Relaxed structures: TiW2NbSi4

A uniaxial stress strained TiW2NbSi4 along [010]. Positive strain is tensile. Indices refer to the conventional cell of the ordered crystal (Pmm2). The atoms and the rest of the lattice relaxed, so that the only stress is the imposed one.

TiW2NbSi4 (Pmm2), relaxed in BLYP (VASP) (doubtful: it relaxed to a cell whose proportions differ from the given one's by over 8%):
{"group": "Pmm2", "cell": {"a": 3.217, "b": 7.728, "c": 5.165}, "sites": [["Nb", "1a", 0, 0, 0.9706], ["Si", "2g", 0, 0.2531, 0.6233], ["Si", "2h", 0.5, 0.251, 0.1348], ["Ti", "1b", 0, 0.5, 0.9734], ["W", "1c", 0.5, 0, 0.473], ["W", "1d", 0.5, 0.5, 0.4728]]}

TiW2NbSi4 (Pmm2), relaxed in rev-vdW-DF2 (CP2K):
{"group": "Pmm2", "cell": {"a": 3.12, "b": 7.931, "c": 4.885}, "sites": [["Nb", "1a", 0, 0, 0.9734], ["Si", "2g", 0, 0.2532, 0.619], ["Si", "2h", 0.5, 0.2521, 0.1342], ["Ti", "1b", 0, 0.5, 0.9753], ["W", "1c", 0.5, 0, 0.4753], ["W", "1d", 0.5, 0.5, 0.4756]]}

TiW2NbSi4 (Pmm2), -1% uniaxial strain along [010], relaxed in r2SCAN (VASP):
{"group": "Pmm2", "cell": {"a": 3.133, "b": 7.866, "c": 4.84}, "sites": [["Nb", "1a", 0, 0, 0.9754], ["Si", "2g", 0, 0.2532, 0.6143], ["Si", "2h", 0.5, 0.2518, 0.1349], ["Ti", "1b", 0, 0.5, 0.9769], ["W", "1c", 0.5, 0, 0.4779], ["W", "1d", 0.5, 0.5, 0.4775]]}

TiW2NbSi4 (Pmm2), -1% uniaxial strain along [010], relaxed in PBEsol (Quantum ESPRESSO):
{"group": "Pmm2", "cell": {"a": 3.091, "b": 7.865, "c": 4.828}, "sites": [["Nb", "1a", 0, 0, 0.9747], ["Si", "2g", 0, 0.2531, 0.6182], ["Si", "2h", 0.5, 0.2523, 0.133], ["Ti", "1b", 0, 0.5, 0.9762], ["W", "1c", 0.5, 0, 0.4762], ["W", "1d", 0.5, 0.5, 0.4766]]}

TiW2NbSi4 (Pmm2), -1% uniaxial strain along [010], relaxed in BLYP (VASP) (doubtful: it relaxed to a cell whose proportions differ from the given one's by over 8%):
{"group": "Pmm2", "cell": {"a": 3.233, "b": 7.643, "c": 5.207}, "sites": [["Nb", "1a", 0, 0, 0.9706], ["Si", "2g", 0, 0.2531, 0.624], ["Si", "2h", 0.5, 0.2508, 0.134], ["Ti", "1b", 0, 0.5, 0.9739], ["W", "1c", 0.5, 0, 0.4729], ["W", "1d", 0.5, 0.5, 0.4726]]}

TiW2NbSi4 (Pmm2), -1% uniaxial strain along [010], relaxed in rev-vdW-DF2 (CP2K):
{"group": "Pmm2", "cell": {"a": 3.131, "b": 7.85, "c": 4.92}, "sites": [["Nb", "1a", 0, 0, 0.9738], ["Si", "2g", 0, 0.2531, 0.6203], ["Si", "2h", 0.5, 0.252, 0.1327], ["Ti", "1b", 0, 0.5, 0.9757], ["W", "1c", 0.5, 0, 0.4752], ["W", "1d", 0.5, 0.5, 0.4754]]}

TiW2NbSi4 (Pmm2), +1% uniaxial strain along [010], relaxed in r2SCAN (VASP):
{"group": "Pmm2", "cell": {"a": 3.105, "b": 8.025, "c": 4.802}, "sites": [["Nb", "1a", 0, 0, 0.9736], ["Si", "2g", 0, 0.2534, 0.6133], ["Si", "2h", 0.5, 0.2517, 0.1385], ["Ti", "1b", 0, 0.5, 0.9752], ["W", "1c", 0.5, 0, 0.4769], ["W", "1d", 0.5, 0.5, 0.4765]]}

TiW2NbSi4 (Pmm2), +1% uniaxial strain along [010], relaxed in PBEsol (Quantum ESPRESSO):
{"group": "Pmm2", "cell": {"a": 3.065, "b": 8.024, "c": 4.791}, "sites": [["Nb", "1a", 0, 0, 0.973], ["Si", "2g", 0, 0.2533, 0.6174], ["Si", "2h", 0.5, 0.2523, 0.136], ["Ti", "1b", 0, 0.5, 0.9748], ["W", "1c", 0.5, 0, 0.4753], ["W", "1d", 0.5, 0.5, 0.4759]]}

TiW2NbSi4 (Pmm2), +1% uniaxial strain along [010], relaxed in BLYP (VASP) (doubtful: it relaxed to a cell whose proportions differ from the given one's by over 8%):
{"group": "Pmm2", "cell": {"a": 3.202, "b": 7.797, "c": 5.138}, "sites": [["Nb", "1a", 0, 0, 0.9701], ["Si", "2g", 0, 0.2532, 0.6228], ["Si", "2h", 0.5, 0.251, 0.1359], ["Ti", "1b", 0, 0.5, 0.9728], ["W", "1c", 0.5, 0, 0.4728], ["W", "1d", 0.5, 0.5, 0.4727]]}

TiW2NbSi4 (Pmm2), +1% uniaxial strain along [010], relaxed in rev-vdW-DF2 (CP2K):
{"group": "Pmm2", "cell": {"a": 3.109, "b": 8.009, "c": 4.861}, "sites": [["Nb", "1a", 0, 0, 0.9728], ["Si", "2g", 0, 0.2533, 0.6183], ["Si", "2h", 0.5, 0.2521, 0.1358], ["Ti", "1b", 0, 0.5, 0.9746], ["W", "1c", 0.5, 0, 0.4751], ["W", "1d", 0.5, 0.5, 0.4754]]}

TiW2NbSi4 (Pmm2), +2% uniaxial strain along [010], relaxed in r2SCAN (VASP):
{"group": "Pmm2", "cell": {"a": 3.091, "b": 8.104, "c": 4.789}, "sites": [["Nb", "1a", 0, 0, 0.9726], ["Si", "2g", 0, 0.2534, 0.613], ["Si", "2h", 0.5, 0.2517, 0.1405], ["Ti", "1b", 0, 0.5, 0.9743], ["W", "1c", 0.5, 0, 0.4761], ["W", "1d", 0.5, 0.5, 0.476]]}

TiW2NbSi4 (Pmm2), +2% uniaxial strain along [010], relaxed in PBEsol (Quantum ESPRESSO):
{"group": "Pmm2", "cell": {"a": 3.054, "b": 8.103, "c": 4.775}, "sites": [["Nb", "1a", 0, 0, 0.9723], ["Si", "2g", 0, 0.2533, 0.6171], ["Si", "2h", 0.5, 0.2522, 0.1374], ["Ti", "1b", 0, 0.5, 0.9742], ["W", "1c", 0.5, 0, 0.4749], ["W", "1d", 0.5, 0.5, 0.4755]]}

TiW2NbSi4 (Pmm2), +2% uniaxial strain along [010], relaxed in BLYP (VASP) (doubtful: it relaxed to a cell whose proportions differ from the given one's by over 8%):
{"group": "Pmm2", "cell": {"a": 3.187, "b": 7.875, "c": 5.106}, "sites": [["Nb", "1a", 0, 0, 0.9697], ["Si", "2g", 0, 0.2534, 0.622], ["Si", "2h", 0.5, 0.2511, 0.1373], ["Ti", "1b", 0, 0.5, 0.9722], ["W", "1c", 0.5, 0, 0.4727], ["W", "1d", 0.5, 0.5, 0.4728]]}

TiW2NbSi4 (Pmm2), +2% uniaxial strain along [010], relaxed in rev-vdW-DF2 (CP2K):
{"group": "Pmm2", "cell": {"a": 3.098, "b": 8.088, "c": 4.839}, "sites": [["Nb", "1a", 0, 0, 0.972], ["Si", "2g", 0, 0.2534, 0.6178], ["Si", "2h", 0.5, 0.252, 0.1373], ["Ti", "1b", 0, 0.5, 0.9741], ["W", "1c", 0.5, 0, 0.4746], ["W", "1d", 0.5, 0.5, 0.4751]]}

TiW2NbSi4 (Pmm2), +2% uniaxial strain along [010], other dimensions held, relaxed in r2SCAN (VASP):
{"group": "Pmm2", "cell": {"a": 3.119, "b": 8.104, "c": 4.818}, "sites": [["Nb", "1a", 0, 0, 0.9722], ["Si", "2g", 0, 0.2535, 0.6126], ["Si", "2h", 0.5, 0.2514, 0.1413], ["Ti", "1b", 0, 0.5, 0.9741], ["W", "1c", 0.5, 0, 0.4762], ["W", "1d", 0.5, 0.5, 0.4757]]}

TiW2NbSi4 (Pmm2), +2% uniaxial strain along [010], other dimensions held, relaxed in PBEsol (Quantum ESPRESSO):
{"group": "Pmm2", "cell": {"a": 3.078, "b": 8.103, "c": 4.807}, "sites": [["Nb", "1a", 0, 0, 0.9719], ["Si", "2g", 0, 0.2534, 0.6169], ["Si", "2h", 0.5, 0.252, 0.1382], ["Ti", "1b", 0, 0.5, 0.9739], ["W", "1c", 0.5, 0, 0.4748], ["W", "1d", 0.5, 0.5, 0.4752]]}

TiW2NbSi4 (Pmm2), +2% uniaxial strain along [010], other dimensions held, relaxed in BLYP (VASP) (doubtful: it relaxed to a cell whose proportions differ from the given one's by over 8%):
{"group": "Pmm2", "cell": {"a": 3.217, "b": 7.875, "c": 5.172}, "sites": [["Nb", "1a", 0, 0, 0.9688], ["Si", "2g", 0, 0.2534, 0.6221], ["Si", "2h", 0.5, 0.2505, 0.1385], ["Ti", "1b", 0, 0.5, 0.9717], ["W", "1c", 0.5, 0, 0.4723], ["W", "1d", 0.5, 0.5, 0.472]]}

TiW2NbSi4 (Pmm2), +2% uniaxial strain along [010], other dimensions held, relaxed in rev-vdW-DF2 (CP2K):
{"group": "Pmm2", "cell": {"a": 3.12, "b": 8.088, "c": 4.886}, "sites": [["Nb", "1a", 0, 0, 0.9713], ["Si", "2g", 0, 0.2534, 0.6179], ["Si", "2h", 0.5, 0.2517, 0.1384], ["Ti", "1b", 0, 0.5, 0.9734], ["W", "1c", 0.5, 0, 0.4742], ["W", "1d", 0.5, 0.5, 0.4744]]}
